Relaxed structures: TaVO5

Hydrostatic pressure was applied to TaVO5. The atoms and the lattice relaxed at each pressure.

TaVO5 (I4mm), at 5 GPa, relaxed in PBEsol (Quantum ESPRESSO):
{"group": "I4mm", "cell": {"a": 5.069, "c": 8.934}, "sites": [["O", "2a", 0, 0, 0.0078], ["O", "8c", 0.2419, 0.2419, 0.2477], ["Ta", "2a", 0, 0, 0.8001], ["V", "2a", 0, 0, 0.2012]]}

TaVO5 (I4mm), at 10 GPa, relaxed in PBEsol (Quantum ESPRESSO):
{"group": "I4mm", "cell": {"a": 5.059, "c": 8.68}, "sites": [["O", "2a", 0, 0, 0.0073], ["O", "8c", 0.2413, 0.2413, 0.2483], ["Ta", "2a", 0, 0, 0.7959], ["V", "2a", 0, 0, 0.2037]]}

TaVO5 (I4mm), at 20 GPa, relaxed in PBEsol (Quantum ESPRESSO):
{"group": "I4mm", "cell": {"a": 5.113, "c": 7.169}, "sites": [["O", "2a", 0, 0, 0.9931], ["O", "8c", 0.2401, 0.2401, 0.2626], ["Ta", "2a", 0, 0, 0.7375], ["V", "2a", 0, 0, 0.2188]]}
